Relaxed structures from a DFT study of C on Ge's site in GeO2 (P42/mnm)

They can include metastable forms and reference structures, such as a clean host or a free molecule. Learned potentials proposed many of the starting structures, and made any amorphous part.

A periodic cell (CGe77O156, charge +2), relaxed in r2SCAN:
234
Lattice="0 13.235 2.8701 -13.235 0 2.8701 8.8233 4.4117 11.4803" pbc="T T T"
O -0.61 0.78 1.175
O -5.271 0.884 1.428
Ge -2.294 2.3 1.417
O -0.867 5.275 1.434
O -2.998 1.31 2.824
O 1.332 1.303 2.814
O -1.322 3.023 2.831
O -7.479 1.353 2.869
O -5.773 3.077 2.867
Ge -4.444 4.435 2.873
Ge 0.002 4.432 2.867
O -3.076 5.748 2.864
O 1.355 5.761 2.874
O -1.358 7.459 2.867
Ge -0.019 8.806 2.868
Ge -2.25 11.008 4.24
O -9.726 0.865 4.276
Ge -6.617 2.212 4.304
Ge -2.235 2.234 4.299
Ge 2.204 2.204 4.317
Ge -11.011 2.268 4.318
O -7.98 3.543 4.304
O -3.566 3.548 4.286
O 0.846 3.531 4.291
O -12.366 3.584 4.309
O -9.686 5.254 4.307
O -5.27 5.259 4.321
O -0.87 5.253 4.298
Ge -11.018 6.619 4.307
Ge -6.601 6.592 4.311
Ge -2.224 6.609 4.301
Ge 2.217 6.606 4.309
O -7.933 7.928 4.286
O -3.576 7.934 4.314
O 0.877 7.965 4.3
O -9.634 9.618 4.323
O -5.297 9.658 4.318
O -0.87 9.661 4.293
Ge -6.621 11.016 4.307
O -3.612 12.362 4.311
O -5.758 3.062 5.745
O -1.361 3.07 5.733
O 3.06 3.063 5.744
Ge -8.807 4.417 5.747
Ge -0.006 4.407 5.739
O -7.462 5.742 5.75
O -3.064 5.736 5.742
O 1.349 5.75 5.738
O -10.139 7.454 5.745
O -1.35 7.458 5.732
O 3.083 7.459 5.746
Ge -8.739 8.736 5.735
Ge -4.413 8.813 5.737
Ge -0.022 8.809 5.715
O -7.48 10.154 5.748
O -3.046 10.19 5.724
O 1.314 10.236 5.67
O -5.785 11.891 5.745
O -1.299 11.939 5.653
O -12.609 12.625 5.701
Ge -8.812 13.246 5.738
Ge -4.433 13.228 5.726
O -10.177 3.058 5.758
Ge -4.407 4.397 5.756
O -5.751 7.453 5.752
O -11.855 10.158 5.761
O -10.124 11.831 5.767
Ge -0.088 13.328 5.779
O -0.85 9.704 7.144
O 3.549 9.686 7.135
Ge -2.197 11.041 7.149
Ge 2.189 11.045 7.144
O 0.836 12.407 7.127
Ge -6.614 2.203 7.185
Ge -2.208 2.205 7.176
O -7.962 3.545 7.182
O -3.553 3.54 7.191
O 0.847 3.547 7.169
O 5.274 3.55 7.193
O -5.256 5.248 7.199
O -9.671 5.261 7.184
O -0.862 5.265 7.176
O 3.571 5.279 7.188
Ge -6.58 6.583 7.195
Ge -2.208 6.608 7.169
Ge 2.202 6.614 7.174
O -7.917 7.915 7.195
O -3.546 7.964 7.172
O 0.866 7.989 7.15
O -9.594 9.579 7.182
O -5.263 9.677 7.173
Ge -10.846 10.839 7.154
Ge -6.614 11.02 7.177
O -7.977 12.379 7.179
O -3.538 12.389 7.154
O -5.254 14.108 7.162
O -0.881 14.136 7.184
O -10.24 11.924 8.538
O -5.752 3.065 8.632
O -1.352 3.06 8.617
O 3.04 3.068 8.608
Ge -8.813 4.404 8.623
Ge -4.397 4.393 8.642
Ge -0.005 4.407 8.61
Ge 4.397 4.404 8.623
O -7.452 5.74 8.639
O -3.068 5.75 8.614
O 1.338 5.764 8.606
O -5.739 7.459 8.635
O -1.348 7.475 8.596
O 3.055 7.488 8.603
Ge -8.762 8.758 8.639
Ge -4.402 8.824 8.608
Ge -0.007 8.83 8.59
Ge 4.387 8.845 8.601
O -7.467 10.156 8.612
O -3.058 10.181 8.591
O 1.334 10.192 8.575
O -5.76 11.892 8.603
O -1.345 11.902 8.584
O 3.045 11.902 8.576
Ge -4.408 13.238 8.604
Ge -0.004 13.237 8.615
Ge 4.411 13.242 8.602
Ge -8.826 13.257 8.593
O -7.48 14.586 8.604
O -3.07 14.589 8.601
O 1.338 14.577 8.601
O 5.83 5.716 8.666
O 0.85 3.554 10.047
Ge -2.211 6.615 10.029
Ge 2.194 6.625 10.041
O -3.547 7.97 10.048
O 0.855 7.979 10.027
O 5.242 7.984 10.047
O -5.273 9.679 10.044
O -0.86 9.694 10.025
O 3.532 9.701 10.023
Ge -6.618 11.036 10.041
Ge -2.21 11.036 10.029
Ge 2.193 11.045 10.022
O -7.993 12.37 10.024
O -3.552 12.385 10.038
O 0.849 12.38 10.032
O 5.256 12.376 10.036
O -9.701 14.09 10.027
O -5.27 14.096 10.043
O -0.867 14.095 10.036
O 3.545 14.094 10.035
Ge 2.199 15.442 10.048
O -3.543 3.549 10.101
O -5.249 5.262 10.095
O -0.875 5.263 10.051
O 3.552 5.296 10.052
Ge -6.59 6.597 10.073
Ge 6.576 6.681 10.072
O -7.946 7.941 10.086
O -1.338 7.483 11.448
Ge -4.415 4.408 11.536
Ge -0.005 4.413 11.482
Ge 4.393 4.396 11.479
O -3.08 5.766 11.501
O 1.329 5.769 11.481
O 5.782 5.76 11.489
O -5.726 7.447 11.52
O 3.045 7.497 11.473
O 7.471 7.504 11.496
Ge -4.406 8.845 11.476
Ge 0.006 8.842 11.463
Ge 4.369 8.86 11.467
O -7.486 10.175 11.471
O -3.065 10.187 11.47
O 1.341 10.176 11.461
O 5.75 10.163 11.469
O -5.769 11.898 11.475
O -1.346 11.892 11.467
O 3.05 11.887 11.459
Ge -4.415 13.241 11.482
Ge -0.009 13.24 11.474
Ge 4.399 13.235 11.474
O -7.472 14.583 11.487
O -3.066 14.584 11.487
O 1.328 14.583 11.473
O 5.766 14.582 11.485
O -0.904 5.26 12.931
Ge 2.196 6.628 12.909
Ge -2.183 6.677 12.871
O -3.537 8.009 12.907
O 0.842 7.965 12.906
O 5.223 7.993 12.909
O -5.28 9.69 12.909
O -0.866 9.678 12.907
O 3.533 9.695 12.91
Ge -6.629 11.037 12.91
Ge -2.203 11.039 12.906
Ge 2.194 11.032 12.899
Ge 6.598 11.034 12.907
O 5.238 12.347 12.895
O -3.553 12.382 12.916
O 0.859 12.369 12.899
O -5.26 14.108 12.929
O -0.861 14.081 12.919
O 3.517 14.072 12.901
O 7.973 14.079 12.917
Ge -6.608 15.45 12.938
Ge -2.2 15.43 12.923
Ge 2.195 15.433 12.913
O 5.206 16.769 12.911
Ge 6.576 15.415 12.954
O -5.084 5.299 13.168
C -4.322 5.089 14.323
O -3.207 5.941 14.331
O -1.357 7.47 14.339
Ge 0.009 8.835 14.344
Ge -4.402 8.867 14.347
O -3.06 10.188 14.348
O 1.351 10.161 14.345
O -5.764 11.883 14.346
O -1.334 11.879 14.347
O 3.055 11.864 14.346
Ge 0.021 13.209 14.334
Ge 4.375 13.2 14.346
O 5.678 14.488 14.342
O 7.295 16.253 14.338
Ge -4.414 13.227 14.358
O -3.048 14.575 14.373
O 1.336 14.573 14.352
O -5.751 16.332 14.412
O -1.328 16.273 14.365
O 3.034 16.298 14.353
O -3.536 12.376 15.794
Ge -2.102 15.339 15.792
O -3.386 16.783 15.819
O 0.845 16.788 15.789

A periodic cell (CGe77O156, charge +4), relaxed in r2SCAN:
234
Lattice="0 13.235 2.8701 -13.235 0 2.8701 8.8233 4.4117 11.4803" pbc="T T T"
O -0.687 0.892 1.165
O -5.243 0.86 1.43
Ge -2.331 2.33 1.425
O -0.85 5.276 1.44
O -2.996 1.314 2.828
O 1.336 1.288 2.808
O -1.336 3.033 2.835
O -7.468 1.327 2.863
O -5.773 3.069 2.861
Ge -4.453 4.443 2.875
Ge 0.007 4.415 2.869
O -7.466 5.75 2.867
O -3.075 5.758 2.863
O -1.355 7.465 2.864
Ge 0 8.765 2.86
O -9.714 0.866 4.283
Ge -6.607 2.195 4.294
Ge -2.238 2.243 4.309
Ge 2.218 2.207 4.34
Ge -10.979 2.264 4.347
O -12.39 3.516 4.289
O -7.987 3.522 4.296
O 0.846 3.516 4.291
O -3.567 3.553 4.282
O -9.683 5.236 4.303
O -5.267 5.265 4.318
O -0.857 5.254 4.298
Ge -11.009 6.605 4.307
Ge -6.592 6.598 4.305
Ge -2.209 6.603 4.299
Ge 2.226 6.593 4.308
O -7.928 7.925 4.284
O 0.864 7.944 4.306
O -3.531 7.982 4.298
O -9.601 9.637 4.328
O -5.232 9.695 4.305
O -0.834 9.701 4.273
Ge -6.609 11.017 4.306
Ge -2.211 10.983 4.309
O -3.501 12.373 4.273
O -1.243 11.96 5.617
O -13.102 12.225 5.625
O -5.757 3.059 5.729
O -1.36 3.075 5.739
Ge -8.788 4.417 5.744
Ge -4.403 4.397 5.747
Ge 0.001 4.403 5.742
O -11.869 5.74 5.738
O -7.452 5.744 5.74
O -3.062 5.748 5.734
O 1.361 5.74 5.738
O -10.144 7.456 5.742
O -5.741 7.462 5.741
O -1.348 7.474 5.726
O 3.081 7.465 5.739
Ge -8.726 8.727 5.735
Ge -4.407 8.804 5.741
Ge -0.006 8.801 5.724
O -7.444 10.139 5.741
O -3.019 10.191 5.749
O 1.316 10.229 5.672
O -5.754 11.89 5.732
Ge -8.819 13.238 5.739
Ge -4.399 13.222 5.724
O -10.178 3.06 5.773
O 3.067 3.066 5.753
O -11.811 10.069 5.764
O -10.271 11.901 5.765
Ge -0.063 13.349 5.836
O -0.837 9.711 7.144
O 3.548 9.692 7.126
O -3.508 12.384 7.149
Ge -6.61 2.196 7.16
O -7.958 3.54 7.175
O -3.55 3.54 7.179
O 0.853 3.54 7.177
O 5.279 3.546 7.182
O -9.66 5.26 7.177
O -5.251 5.253 7.185
O -0.854 5.267 7.175
O 3.583 5.278 7.186
Ge -6.575 6.583 7.188
Ge -2.199 6.607 7.164
Ge 2.21 6.607 7.174
O -7.913 7.909 7.191
O -3.538 7.961 7.172
O 0.869 7.981 7.156
O -9.562 9.597 7.173
O -5.241 9.681 7.171
Ge -10.839 10.821 7.164
Ge -6.598 11.014 7.172
Ge -2.188 11.028 7.191
Ge 2.191 11.043 7.152
O -8.002 12.346 7.164
O 0.837 12.405 7.153
O -5.237 14.095 7.155
O -0.883 14.142 7.21
O -10.251 11.925 8.54
O -5.751 3.066 8.604
O -1.357 3.064 8.623
O 3.065 3.069 8.622
Ge -8.807 4.408 8.617
Ge -4.396 4.393 8.615
Ge -0.002 4.403 8.613
Ge 4.418 4.402 8.616
O -7.445 5.739 8.632
O -3.062 5.741 8.61
O 1.347 5.752 8.611
O -5.739 7.461 8.629
O -1.346 7.476 8.595
O 3.053 7.487 8.605
Ge -8.755 8.756 8.635
Ge -4.398 8.815 8.612
Ge 0.002 8.823 8.597
Ge 4.368 8.861 8.592
O -7.451 10.146 8.608
O -3.048 10.165 8.609
O 1.334 10.189 8.58
O -5.755 11.891 8.596
O -1.336 11.9 8.601
O 3.042 11.901 8.581
Ge -8.819 13.241 8.596
Ge -4.4 13.234 8.602
Ge 0.002 13.24 8.642
Ge 4.409 13.231 8.597
O -7.472 14.568 8.59
O -3.064 14.586 8.604
O 1.345 14.576 8.611
O 5.831 5.719 8.662
O 3.573 5.279 10.044
Ge -2.205 6.607 10.018
Ge 2.196 6.616 10.04
O 0.856 7.966 10.035
O 5.205 8.011 10.043
O -5.26 9.673 10.046
O -0.853 9.687 10.032
O 3.52 9.713 10.024
Ge -6.61 11.027 10.038
Ge -2.205 11.025 10.049
Ge 2.185 11.047 10.028
O -7.994 12.356 10.021
O -3.548 12.371 10.037
O 0.853 12.381 10.049
O 5.254 12.367 10.032
O -9.7 14.085 10.023
O -5.263 14.091 10.036
O 3.551 14.093 10.033
Ge -2.207 15.44 10.049
O -3.56 3.527 10.078
O 0.834 3.534 10.059
O -5.247 5.273 10.075
O -0.874 5.258 10.056
Ge -6.6 6.608 10.063
Ge 6.51 6.736 10.062
O -7.954 7.942 10.086
O -3.554 7.939 10.057
O -0.859 14.101 10.052
Ge 2.21 15.443 10.059
O -1.349 7.474 11.444
O 5.764 14.562 11.431
Ge -4.413 4.404 11.472
Ge -0.01 4.402 11.486
Ge 4.403 4.401 11.472
O -3.073 5.709 11.524
O 1.345 5.742 11.484
O 5.758 5.786 11.483
O -5.745 7.455 11.52
O 3.046 7.485 11.476
O 7.422 7.548 11.494
Ge -4.404 8.828 11.48
Ge 0.014 8.839 11.466
Ge 4.345 8.88 11.471
O -7.483 10.168 11.468
O -3.051 10.154 11.484
O 1.343 10.176 11.471
O 5.746 10.17 11.472
O -5.77 11.894 11.472
O -1.342 11.888 11.479
O 3.052 11.891 11.47
Ge -4.41 13.232 11.473
Ge -0.004 13.244 11.486
Ge 4.389 13.218 11.465
O -7.473 14.573 11.459
O -3.06 14.574 11.485
O 1.353 14.576 11.485
Ge 6.582 15.37 12.842
O -0.9 5.261 12.935
Ge 2.201 6.612 12.908
Ge -2.166 6.663 12.857
O -3.567 7.93 12.933
O 0.832 7.942 12.91
O 5.2 8.011 12.911
O -5.265 9.687 12.908
O -0.865 9.659 12.915
O 3.525 9.707 12.916
Ge -6.63 11.034 12.903
Ge -2.196 11.03 12.912
Ge 2.193 11.04 12.908
Ge 6.603 11.028 12.906
O -3.557 12.36 12.906
O 0.862 12.371 12.905
O 5.277 12.391 12.907
O -5.255 14.108 12.92
O -0.841 14.098 12.931
O 3.575 14.106 12.913
O 7.995 14.102 12.911
Ge -6.614 15.44 12.881
Ge -2.2 15.419 12.92
Ge 2.205 15.438 12.919
O 5.287 16.77 12.928
O -5.11 5.407 13.211
O -1.391 7.434 14.341
Ge 0.024 8.833 14.344
Ge -4.406 8.87 14.348
O -3.046 10.163 14.35
O -5.767 11.883 14.345
O 3.071 11.882 14.346
Ge -4.409 13.207 14.339
Ge 0.032 13.208 14.338
Ge 4.401 13.22 14.345
O 5.799 14.599 14.333
O 7.518 16.344 14.252
C -4.47 5.392 14.356
O -3.197 5.679 14.358
O -1.333 11.88 14.352
O -3.03 14.528 14.358
O 1.366 14.564 14.355
O -1.41 16.309 14.4
O 3.054 16.306 14.357
O -5.781 16.352 14.369
O -3.549 12.351 15.779
Ge -2.114 15.287 15.794
O -3.714 16.532 15.829
O 0.815 16.756 15.796

A periodic cell (CGe77O156, charge +1, atomic moments summing to 0.8 μB), relaxed in r2SCAN:
234
Lattice="0 13.235 2.8701 -13.235 0 2.8701 8.8233 4.4117 11.4803" pbc="T T T"
O -0.715 0.996 1.139
O -5.272 0.875 1.436
Ge -2.299 2.312 1.418
O -0.847 5.294 1.443
O -3.014 1.326 2.822
O -1.341 3.057 2.832
O -7.493 1.351 2.871
O 1.344 1.356 2.86
O -10.219 3.021 2.87
O -5.779 3.079 2.873
Ge -8.818 4.427 2.873
Ge -4.438 4.438 2.89
Ge 0.006 4.425 2.87
O -7.482 5.771 2.879
O -3.07 5.765 2.87
O 1.362 5.751 2.87
O -5.768 7.487 2.88
O -1.35 7.485 2.871
Ge -4.423 8.827 2.875
Ge 0.015 8.826 2.87
O -3.081 10.14 2.871
O -9.721 0.86 4.297
Ge -6.624 2.205 4.304
Ge -2.18 2.189 4.282
Ge 2.206 2.211 4.329
O -12.387 3.541 4.291
O -7.988 3.548 4.306
O -3.552 3.543 4.291
O 0.855 3.55 4.298
O -9.692 5.256 4.306
O -5.277 5.279 4.322
O -0.861 5.268 4.3
Ge -11.022 6.628 4.308
Ge -6.623 6.635 4.317
Ge -2.208 6.625 4.302
Ge 2.212 6.62 4.312
O -7.967 7.974 4.313
O -3.562 7.964 4.311
O 0.86 7.951 4.305
O -9.684 9.687 4.305
O -5.278 9.688 4.313
O -0.845 9.68 4.305
Ge -6.625 11.034 4.308
Ge -2.19 11.024 4.282
O 0.892 12.331 4.325
O -3.56 12.379 4.291
Ge -10.998 2.245 4.361
O -5.766 3.068 5.738
O -1.336 3.055 5.719
Ge -4.404 4.404 5.743
Ge 0.002 4.415 5.737
O -7.472 5.765 5.748
O -3.062 5.757 5.735
O 1.355 5.754 5.743
O -10.162 7.472 5.745
O -1.346 7.479 5.736
O 3.071 7.475 5.749
Ge -8.83 8.836 5.747
Ge -4.41 8.833 5.741
Ge 0.011 8.821 5.739
O -11.86 10.138 5.74
O -7.481 10.183 5.746
O -3.052 10.188 5.729
O -10.155 11.872 5.74
O -5.766 11.898 5.739
O -1.352 11.94 5.703
Ge 0.113 13.133 5.712
Ge -8.839 13.227 5.741
Ge -4.414 13.234 5.729
O -10.167 3.083 5.77
O 3.068 3.077 5.751
Ge -8.809 4.43 5.753
O -5.757 7.482 5.751
O 1.373 10.137 5.76
O -0.817 14.081 7.104
Ge -6.617 2.211 7.18
Ge -2.202 2.207 7.16
O -3.55 3.547 7.172
O -7.959 3.56 7.184
O 0.862 3.559 7.172
O 5.279 3.563 7.192
O -9.668 5.281 7.187
O -5.265 5.269 7.181
O -0.863 5.269 7.169
O 3.575 5.285 7.192
Ge -6.606 6.621 7.188
Ge -2.206 6.622 7.166
Ge 2.207 6.62 7.181
O -7.955 7.963 7.179
O -3.55 7.973 7.173
O 0.85 7.958 7.18
O -9.676 9.681 7.186
O -5.269 9.689 7.177
O -0.853 9.698 7.164
O 3.568 9.68 7.172
Ge -11.047 11.037 7.178
Ge -6.62 11.037 7.179
Ge -2.199 11.045 7.16
Ge 2.226 11.015 7.181
O -7.968 12.394 7.178
O -3.551 12.386 7.161
O 0.887 12.359 7.201
O -5.257 14.109 7.162
O -5.756 3.074 8.619
O -1.334 3.056 8.595
O 3.064 3.073 8.618
Ge -8.813 4.42 8.623
Ge -4.41 4.413 8.616
Ge -0.002 4.413 8.605
Ge 4.414 4.412 8.626
O -7.449 5.752 8.632
O -3.069 5.761 8.602
O 1.346 5.762 8.613
O -5.741 7.467 8.628
O -1.351 7.486 8.6
O 3.059 7.486 8.614
Ge -8.807 8.813 8.612
Ge -4.406 8.832 8.609
Ge 0 8.835 8.606
Ge 4.398 8.842 8.602
O -7.47 10.175 8.616
O -3.062 10.18 8.6
O 1.356 10.17 8.613
O -10.148 11.878 8.624
O -5.758 11.898 8.607
O -1.349 11.902 8.595
O 3.076 11.891 8.613
Ge -8.829 13.235 8.615
Ge -4.409 13.241 8.602
Ge -0.004 13.245 8.594
Ge 4.415 13.246 8.615
O -7.485 14.589 8.609
O -3.045 14.574 8.586
O 1.346 14.587 8.613
O 5.816 5.736 8.66
O -3.521 3.529 10.012
O 0.86 3.563 10.04
O -0.868 5.274 10.042
Ge -2.21 6.621 10.02
Ge 2.194 6.628 10.047
O -3.556 7.965 10.05
O 0.852 7.973 10.045
O -5.27 9.684 10.048
O -0.859 9.696 10.037
O 3.535 9.708 10.039
Ge -6.616 11.04 10.047
Ge -2.207 11.039 10.033
Ge 2.197 11.053 10.044
O -3.556 12.379 10.038
O 0.855 12.386 10.036
O -9.684 14.104 10.047
O -5.264 14.106 10.037
O -0.857 14.096 10.03
O 3.556 14.107 10.049
O -5.225 5.252 10.109
O 3.554 5.287 10.051
Ge -6.583 6.599 10.068
Ge 6.53 6.72 10.065
O -7.95 7.954 10.064
O 5.219 8.005 10.053
O -7.958 12.392 10.051
O 5.272 12.392 10.053
Ge 2.207 15.45 10.051
Ge -4.296 4.306 11.501
Ge -0.01 4.409 11.475
Ge 4.394 4.412 11.483
O -3.07 5.767 11.488
O 1.332 5.767 11.484
O 5.733 5.805 11.483
O -5.747 7.467 11.52
O -1.346 7.493 11.451
O 3.043 7.497 11.486
O 7.404 7.593 11.482
Ge -4.404 8.837 11.48
Ge 0.007 8.847 11.473
Ge 4.358 8.88 11.485
O -7.476 10.179 11.484
O -3.054 10.169 11.477
O 1.342 10.186 11.485
O 5.754 10.179 11.482
O -5.762 11.902 11.48
O -1.344 11.889 11.472
O 3.058 11.903 11.482
Ge -4.411 13.245 11.475
Ge 0.003 13.24 11.47
Ge 4.411 13.251 11.485
O -7.472 14.594 11.489
O -3.051 14.572 11.464
O 1.346 14.59 11.478
O 5.773 14.6 11.492
O -0.9 5.27 12.923
Ge 2.191 6.623 12.919
Ge -2.176 6.655 12.86
O -3.563 7.953 12.929
O 0.831 7.963 12.92
O 5.212 8.008 12.919
O -5.258 9.707 12.906
O -0.872 9.671 12.92
O 3.528 9.712 12.931
Ge -6.624 11.048 12.915
Ge -2.202 11.043 12.909
Ge 6.61 11.048 12.918
Ge 2.192 11.056 12.921
O -3.56 12.371 12.905
O 0.855 12.386 12.916
O 5.259 12.379 12.914
O -5.261 14.11 12.92
O -0.848 14.087 12.905
O 3.545 14.101 12.916
O 7.979 14.092 12.914
Ge -2.182 15.419 12.9
Ge 2.2 15.445 12.918
Ge 6.635 15.435 12.94
Ge -6.608 15.456 12.928
O 5.266 16.791 12.934
O -5.126 5.407 13.212
O -3.052 10.178 14.349
O -1.341 11.887 14.349
Ge -4.4 13.236 14.347
O -3.038 14.547 14.326
O -1.325 16.285 14.332
C -4.51 5.471 14.351
O -3.232 5.733 14.351
Ge -4.408 8.881 14.35
O -5.759 11.894 14.35
Ge -0.002 13.244 14.356
O 1.343 14.589 14.353
O -5.762 16.349 14.385
O 3.05 16.309 14.354
O 7.436 16.312 14.351
O -3.553 12.365 15.784
Ge -2.229 15.452 15.78
O -3.522 16.744 15.761
O 0.852 16.805 15.784

A periodic cell (CGe77O156, charge +3, atomic moments summing to 0.9 μB), relaxed in r2SCAN:
234
Lattice="0 13.235 2.8701 -13.235 0 2.8701 8.8233 4.4117 11.4803" pbc="T T T"
O -0.638 0.788 1.165
O -5.26 0.875 1.431
Ge -2.304 2.306 1.418
O -0.86 5.273 1.436
O -2.995 1.306 2.823
O 1.33 1.294 2.811
O -1.324 3.02 2.831
O -7.473 1.344 2.865
O -5.771 3.075 2.863
Ge -4.444 4.437 2.871
Ge 0.004 4.422 2.866
O -3.074 5.754 2.862
O 1.355 5.755 2.87
O -1.355 7.467 2.865
Ge -0.009 8.792 2.867
O -9.717 0.865 4.28
Ge -6.612 2.207 4.3
Ge -2.236 2.235 4.302
Ge 2.21 2.204 4.323
Ge -11.007 2.255 4.325
O -12.378 3.55 4.297
O -7.985 3.533 4.299
O -3.564 3.55 4.281
O 0.847 3.526 4.29
O -9.688 5.244 4.304
O -5.267 5.261 4.317
O -0.865 5.253 4.295
Ge -11.015 6.612 4.306
Ge -6.599 6.59 4.306
Ge -2.216 6.608 4.299
Ge 2.221 6.6 4.307
O -7.931 7.925 4.284
O -3.557 7.957 4.305
O 0.874 7.966 4.301
O -9.62 9.621 4.326
O -5.269 9.675 4.311
O -0.853 9.691 4.281
Ge -6.618 11.017 4.306
Ge -2.242 10.989 4.286
O -3.58 12.354 4.297
O -1.288 11.941 5.649
O -12.798 12.521 5.626
O -5.757 3.062 5.737
O -1.359 3.071 5.733
O 3.064 3.063 5.746
Ge -8.803 4.413 5.744
Ge -4.404 4.397 5.748
Ge -0.003 4.406 5.738
O -7.46 5.74 5.744
O -3.062 5.744 5.736
O 1.352 5.749 5.736
O -10.143 7.454 5.742
O -5.749 7.455 5.744
O -1.349 7.47 5.726
O 3.082 7.461 5.741
Ge -8.73 8.728 5.735
Ge -4.416 8.805 5.74
Ge -0.015 8.811 5.72
O -7.466 10.148 5.745
O -3.04 10.183 5.743
O 1.315 10.236 5.67
O -5.774 11.89 5.74
Ge -8.812 13.246 5.737
Ge -4.421 13.225 5.728
O -10.181 3.055 5.758
O -11.852 10.152 5.761
O -10.179 11.865 5.768
Ge -0.085 13.335 5.795
O -0.845 9.708 7.145
O 3.548 9.688 7.132
Ge 2.19 11.046 7.148
O 0.834 12.405 7.132
Ge -6.612 2.201 7.175
O -7.962 3.541 7.178
O -3.55 3.541 7.182
O 0.851 3.546 7.171
O 5.28 3.549 7.19
O -9.669 5.257 7.179
O -5.253 5.25 7.189
O -0.858 5.268 7.172
O 3.576 5.278 7.185
Ge -6.58 6.581 7.189
Ge -2.204 6.61 7.165
Ge 2.205 6.613 7.173
O -7.916 7.912 7.193
O -3.545 7.961 7.172
O 0.868 7.987 7.152
O -9.584 9.583 7.175
O -5.257 9.677 7.172
Ge -10.839 10.834 7.16
Ge -6.608 11.018 7.176
Ge -2.195 11.037 7.172
O -7.985 12.366 7.173
O -3.529 12.386 7.154
O -5.247 14.104 7.16
O -0.883 14.136 7.192
O -10.242 11.924 8.54
O -5.751 3.067 8.62
O -1.354 3.064 8.618
O 3.052 3.069 8.613
Ge -8.811 4.405 8.619
Ge -4.394 4.394 8.624
Ge -0.003 4.407 8.609
Ge 4.405 4.405 8.619
O -7.453 5.74 8.633
O -3.064 5.749 8.61
O 1.343 5.76 8.606
O -5.742 7.461 8.629
O -1.346 7.478 8.593
O 3.056 7.488 8.603
Ge -8.761 8.759 8.637
Ge -4.403 8.821 8.609
Ge -0.002 8.829 8.594
Ge 4.382 8.852 8.599
O -7.463 10.153 8.61
O -3.056 10.175 8.601
O 1.335 10.191 8.578
O -5.758 11.891 8.601
O -1.342 11.901 8.593
O 3.044 11.903 8.579
Ge -4.405 13.237 8.604
Ge -0.001 13.237 8.624
Ge 4.411 13.238 8.6
Ge -8.82 13.252 8.594
O -7.475 14.58 8.598
O -3.068 14.588 8.602
O 1.341 14.576 8.603
O 5.831 5.716 8.662
O 0.845 3.548 10.049
O 3.562 5.289 10.047
Ge -2.206 6.616 10.022
Ge 2.196 6.624 10.039
O 0.855 7.974 10.03
O 5.234 7.992 10.046
O -5.269 9.677 10.045
O -0.858 9.69 10.028
O 3.53 9.705 10.024
Ge -6.615 11.033 10.041
Ge -2.208 11.032 10.039
Ge 2.19 11.046 10.025
O -7.992 12.366 10.024
O -3.55 12.38 10.039
O 0.851 12.381 10.039
O 5.257 12.374 10.035
O -9.699 14.088 10.025
O -5.267 14.095 10.041
O -0.863 14.098 10.041
O 3.549 14.095 10.035
Ge -2.206 15.44 10.046
O -3.552 3.548 10.09
O -5.256 5.271 10.074
O -0.872 5.263 10.051
Ge -6.6 6.606 10.065
Ge 6.559 6.698 10.067
O -7.951 7.944 10.085
O -3.55 7.959 10.05
Ge 2.203 15.443 10.051
O -1.344 7.479 11.448
Ge -4.426 4.429 11.495
Ge -0.003 4.412 11.481
Ge 4.39 4.402 11.477
O -3.077 5.748 11.499
O 1.339 5.758 11.481
O 5.775 5.763 11.486
O -5.735 7.451 11.515
O 3.048 7.491 11.474
O 7.457 7.511 11.496
Ge -4.406 8.837 11.477
Ge 0.007 8.839 11.465
Ge 4.365 8.866 11.468
O -7.484 10.174 11.471
O -3.061 10.174 11.478
O 1.342 10.175 11.465
O 5.751 10.169 11.471
O -5.767 11.897 11.476
O -1.345 11.89 11.473
O 3.052 11.888 11.465
Ge -4.411 13.238 11.479
Ge -0.008 13.242 11.478
Ge 4.394 13.227 11.47
O -7.471 14.58 11.477
O -3.064 14.583 11.486
O 1.339 14.58 11.477
O 5.77 14.574 11.463
O -0.9 5.26 12.929
Ge 2.199 6.624 12.908
Ge -2.183 6.664 12.865
O -3.553 7.971 12.919
O 0.836 7.954 12.908
O 5.22 7.999 12.909
O -5.275 9.687 12.91
O -0.868 9.669 12.911
O 3.533 9.698 12.911
Ge -6.627 11.038 12.908
Ge -2.202 11.036 12.909
Ge 2.194 11.032 12.902
Ge 6.603 11.032 12.907
O -3.553 12.379 12.916
O 0.86 12.369 12.899
O 5.257 12.37 12.902
O -5.256 14.113 12.927
O -0.856 14.088 12.925
O 3.544 14.089 12.907
O 7.989 14.113 12.926
Ge -6.608 15.448 12.914
Ge -2.201 15.431 12.92
Ge 2.197 15.437 12.914
Ge 6.577 15.395 12.905
O 5.234 16.762 12.921
O -5.105 5.341 13.155
C -4.38 5.121 14.312
O -3.186 5.8 14.332
O -1.378 7.45 14.339
Ge 0.01 8.83 14.343
Ge -4.405 8.864 14.347
O -3.058 10.179 14.35
O 1.353 10.158 14.345
O -5.764 11.891 14.35
O 3.061 11.87 14.345
Ge 0.027 13.206 14.333
Ge 4.384 13.21 14.345
O 5.733 14.53 14.341
O 7.283 16.341 14.333
O -1.335 11.88 14.35
Ge -4.41 13.227 14.352
O -3.046 14.571 14.374
O 1.347 14.569 14.352
O -5.751 16.34 14.405
O -1.356 16.289 14.377
O 3.04 16.303 14.354
O -3.54 12.376 15.789
Ge -2.091 15.318 15.792
O -3.459 16.749 15.817
O 0.834 16.776 15.791
